ScFeCr2O6 (R3)

ScFeCr2O6 was built from ScVCr2O6 (R3) by replacing V by Fe.

r2SCAN: meta-GGA DFT (VASP), gave the structure
HSE06: hybrid DFT (VASP), at the r2SCAN geometry
PBEsol: plane-wave DFT (VASP), relaxed for itself
MS-PBEl: meta-GGA DFT (VASP), at the r2SCAN geometry

Computing times, on virtual CPUs of a shared Intel Xeon server
Method | k-points | One run
r2SCAN (VASP) | 8×8×8 | not given
PBEsol (VASP) | 8×8×8 | not given
MS-PBEl (VASP) | 8×8×8 | not given
LAK (VASP) | 8×8×8 | not given
HSE06 (VASP) | 5×5×5 | not given
PBEsol+DMFT (w2dynamics) | 8×8×8 | 20 min on 8 CPUs
One run is the wall time to compute the 10-atom cell from scratch, at fixed geometry with those k-points, plus any analysis of its bands, orbitals and charges, which differs between methods. DMFT's k-points and times are for primitive cells, which can have fewer atoms, and one run covers its bands and all the iterations of its loop.

Optical values are for the mean permittivity over polarisations, from direct transitions, broadened by 0.1 eV or more, and lack excitons, local fields and phonons. They have a k-mesh of their own (12×12×12), which can leave them a few per cent off. The onset of absorption is not the band gap. In tests on known crystals, it was typically 23% too low in PBEsol and 8% too low in r2SCAN. Where d or f shells are partly filled, semilocal DFT can put their empty levels several eV too low, or make an insulator a metal, and the spectrum is then far off. In tests on transparent crystals, the index at 589 nm was typically 11% too high in PBEsol and 6% too high in r2SCAN. In tests on known crystals, the index and extinction at 193 nm were typically 0.1 off, and at times 0.6. A method whose gap is too narrow can find absorption in a crystal that is really transparent at that wavelength. MS-PBEl is a meta-GGA “made simple”, meant for molecules on metals. MS-PBEl typically makes a semiconductor's gap 0.7 eV too narrow. Bulk ScFeCr2O6 was computed with parallel spins. At its relaxed geometry under PBEsol, the lower of two antiparallel starts ends about 210 meV per magnetic atom lower, so the moment, gap and stability given are not the ground state's.

Trigonal, R3 (No. 146, hexagonal axes), with a = 5.109 Å, c = 13.697 Å
O 9b (0.3109, 0.0087, 0.1124), 9b (0.3096, 0.3585, 0.2769)
Sc 3a (0, 0, 0.9990)
Fe 3a (0, 0, 0.5014)
Cr 3a (0, 0, 0.2068), 3a (0, 0, 0.7071)

Band gap (eV): r2SCAN gives 0.97, HSE06 gives 3.10, PBEsol gives 0.00, MS-PBEl gives 0.88
Formation energy (eV/atom): r2SCAN gives −2.550, PBEsol gives −2.168
Spin moment per atom (μB): r2SCAN gives 1.10, HSE06 gives 1.10, PBEsol gives 1.03, MS-PBEl gives 1.10
Volume per atom (Å³): r2SCAN gives 10.32, PBEsol gives 10.08
Onset of strong absorption (10 per μm), in eV: r2SCAN gives 2.74
Reflectance at 589 nm (%): r2SCAN gives 20.7, PBEsol gives 24.3
Refractive index at 589 nm: r2SCAN gives 2.67, PBEsol gives 2.74
Extinction coefficient at 193 nm: r2SCAN gives 1.43, PBEsol gives 1.39

In r2SCAN the valence edge is mainly Cr d and O p; the conduction edge is mainly Fe d. Dynamical mean-field theory (PBEsol+DMFT in w2dynamics; U = 5.7 eV and J = 0.7 eV on Cr d; U = 7.2 eV and J = 0.82 eV on Fe d; a static U of 8 eV on O p) describes the paramagnet at 600 K. Such results depend on U and J, and a gap is typically 0.6 eV off. The paramagnet is an insulator, whose states are 69% Fe and Cr d just below the gap and 83% just above. It has a gap of about 2.4 eV and unscreened d moments of up to 4.7 μB.